Relaxed structures: LiNiGa2

In LiNiGa2, one Ni atom in 8 was replaced by Cu or Ru. All runs used one cell of 32 atoms, in which the atoms and the lattice relaxed.

LiNiGa2 (Fm-3m), relaxed in r2SCAN (VASP):
{"group": "Fm-3m", "cell": {"a": 5.837}, "sites": [["Ga", "8c", 0.25, 0.25, 0.25], ["Li", "4b", 0, 0, 0.5], ["Ni", "4a", 0, 0, 0]]}

Cu substituting for Ni in LiNiGa2 (Fm-3m), 1 in 8, relaxed in r2SCAN (VASP):
{"group": "Fm-3m", "cell": {"a": 11.711}, "sites": [["Cu", "4a", 0, 0, 0], ["Ga", "32f", 0.1246, 0.1246, 0.3754], ["Ga", "32f", 0.1275, 0.1275, 0.1275], ["Li", "8c", 0.25, 0.25, 0.25], ["Li", "24e", 0, 0, 0.2481], ["Ni", "4b", 0, 0, 0.5], ["Ni", "24d", 0, 0.25, 0.25]]}

Cu substituting for Ni in LiNiGa2 (Fm-3m), 1 in 8, relaxed in PBEsol (GPAW):
{"group": "Fm-3m", "cell": {"a": 11.737}, "sites": [["Cu", "4a", 0, 0, 0], ["Ga", "32f", 0.1247, 0.1247, 0.3753], ["Ga", "32f", 0.1273, 0.1273, 0.1273], ["Li", "8c", 0.25, 0.25, 0.25], ["Li", "24e", 0, 0, 0.2491], ["Ni", "4b", 0, 0, 0.5], ["Ni", "24d", 0, 0.25, 0.25]]}

Ru substituting for Ni in LiNiGa2 (Fm-3m), 1 in 8, relaxed in r2SCAN (VASP):
{"group": "Fm-3m", "cell": {"a": 11.728}, "sites": [["Ga", "32f", 0.1249, 0.1249, 0.3751], ["Ga", "32f", 0.127, 0.127, 0.127], ["Li", "8c", 0.25, 0.25, 0.25], ["Li", "24e", 0, 0, 0.2474], ["Ni", "4b", 0, 0, 0.5], ["Ni", "24d", 0, 0.25, 0.25], ["Ru", "4a", 0, 0, 0]]}

Ru substituting for Ni in LiNiGa2 (Fm-3m), 1 in 8, relaxed in PBEsol (GPAW):
{"group": "Fm-3m", "cell": {"a": 11.746}, "sites": [["Ga", "32f", 0.125, 0.125, 0.375], ["Ga", "32f", 0.1267, 0.1267, 0.1267], ["Li", "8c", 0.25, 0.25, 0.25], ["Li", "24e", 0, 0, 0.2484], ["Ni", "4b", 0, 0, 0.5], ["Ni", "24d", 0, 0.25, 0.25], ["Ru", "4a", 0, 0, 0]]}
